Relaxed structures: Ca2Pd

Films of Ca2Pd with (10-10) faces were cut to different thicknesses. Each has the bulk's composition, and bare surfaces. The in-plane lattice was held at the bulk's, and all atoms relaxed.

Ca2Pd (P-62m), relaxed in PBEsol:
{"group": "P-62m", "cell": {"a": 7.855, "c": 4.368}, "sites": [["Ca", "3f", 0, 0.7431, 0], ["Ca", "3g", 0, 0.411, 0.5], ["Pd", "1b", 0, 0, 0.5], ["Pd", "2c", "1/3", "2/3", 0]]}

The (10-10) surface of Ca2Pd (P-62m), 6.8 Å film, relaxed in r2SCAN:
9
Lattice="4.4571 0 0 0 7.9235 0 0 0 18.6027" pbc="T T F"
Ca 0 1.471 6.429
Ca 2.229 5.244 7.234
Pd 2.229 0.171 7.7
Ca 2.229 2.454 9.301
Pd 0 4.32 9.301
Ca 0 7.186 9.301
Pd 2.229 0.171 10.903
Ca 2.229 5.244 11.369
Ca 0 1.471 12.174

The (10-10) surface of Ca2Pd (P-62m), 6.8 Å film, relaxed in PBEsol:
9
Lattice="4.3679 0 0 0 7.8548 0 0 0 18.6027" pbc="T T F"
Ca 0 1.515 6.439
Ca 2.184 5.168 7.287
Pd 2.184 0.161 7.632
Ca 2.184 2.373 9.301
Pd 0 4.273 9.301
Ca 0 7.156 9.301
Pd 2.184 0.161 10.97
Ca 2.184 5.168 11.316
Ca 0 1.515 12.163

The (10-10) surface of Ca2Pd (P-62m), 13.6 Å film, relaxed in r2SCAN:
18
Lattice="4.4571 0 0 0 7.9235 0 0 0 25.4198" pbc="T T F"
Ca 0 1.46 6.43
Ca 2.229 5.074 7.256
Pd 2.229 7.907 7.543
Pd 0 4.103 9.211
Ca 2.229 2.122 9.289
Ca 0 7.272 9.456
Ca 2.229 5.107 10.98
Pd 2.229 0.13 11.615
Ca 0 2.482 12.105
Ca 0 6.444 13.315
Pd 2.229 4.092 13.804
Ca 2.229 1.145 14.44
Ca 0 3.311 15.964
Ca 2.229 6.083 16.131
Pd 0 0.141 16.209
Pd 2.229 3.945 17.877
Ca 2.229 1.112 18.164
Ca 0 5.422 18.99

The (10-10) surface of Ca2Pd (P-62m), 13.6 Å film, relaxed in PBEsol:
18
Lattice="4.3679 0 0 0 7.8548 0 0 0 25.4198" pbc="T T F"
Ca 0 1.53 6.534
Ca 2.184 5.023 7.308
Pd 2.184 7.848 7.571
Pd 0 4.052 9.197
Ca 2.184 2.086 9.348
Ca 0 7.203 9.475
Ca 2.184 5.047 10.98
Pd 2.184 0.11 11.641
Ca 0 2.448 12.123
Ca 0 6.375 13.297
Pd 2.184 4.038 13.779
Ca 2.184 1.12 14.44
Ca 0 3.276 15.945
Ca 2.184 6.014 16.072
Pd 0 0.124 16.222
Pd 2.184 3.92 17.849
Ca 2.184 1.095 18.112
Ca 0 5.458 18.886

The (10-10) surface of Ca2Pd (P-62m), 20.5 Å film, relaxed in r2SCAN:
27
Lattice="4.4571 0 0 0 7.9235 0 0 0 32.237" pbc="T T F"
Ca 0 1.437 6.387
Ca 2.229 5.051 7.217
Pd 2.229 7.884 7.511
Pd 0 4.083 9.18
Ca 2.229 2.098 9.254
Ca 0 7.252 9.429
Ca 2.229 5.076 10.945
Pd 2.229 0.1 11.567
Ca 0 2.459 12.086
Ca 0 6.337 13.305
Pd 2.229 4.021 13.804
Ca 2.229 1.073 14.346
Pd 0 0.038 16.118
Ca 0 3.302 16.118
Ca 2.229 5.926 16.118
Ca 2.229 1.073 17.891
Pd 2.229 4.021 18.433
Ca 0 6.337 18.932
Ca 0 2.459 20.151
Pd 2.229 0.1 20.67
Ca 2.229 5.076 21.292
Ca 0 7.252 22.808
Ca 2.229 2.098 22.983
Pd 0 4.083 23.057
Pd 2.229 7.884 24.726
Ca 2.229 5.051 25.02
Ca 0 1.437 25.85

The (10-10) surface of Ca2Pd (P-62m), 20.5 Å film, relaxed in PBEsol:
27
Lattice="4.3679 0 0 0 7.8548 0 0 0 32.237" pbc="T T F"
Ca 0 1.487 6.51
Ca 2.184 4.998 7.305
Pd 2.184 7.82 7.57
Pd 0 4.034 9.209
Ca 2.184 2.064 9.336
Ca 0 7.182 9.481
Ca 2.184 5.019 10.984
Pd 2.184 0.087 11.615
Ca 0 2.431 12.126
Ca 0 6.285 13.326
Pd 2.184 3.987 13.822
Ca 2.184 1.063 14.369
Pd 0 0.043 16.118
Ca 0 3.275 16.118
Ca 2.184 5.882 16.118
Ca 2.184 1.063 17.868
Pd 2.184 3.987 18.415
Ca 0 6.285 18.911
Ca 0 2.431 20.111
Pd 2.184 0.087 20.621
Ca 2.184 5.019 21.253
Ca 0 7.182 22.756
Ca 2.184 2.064 22.901
Pd 0 4.034 23.028
Pd 2.184 7.82 24.667
Ca 2.184 4.998 24.932
Ca 0 1.487 25.727
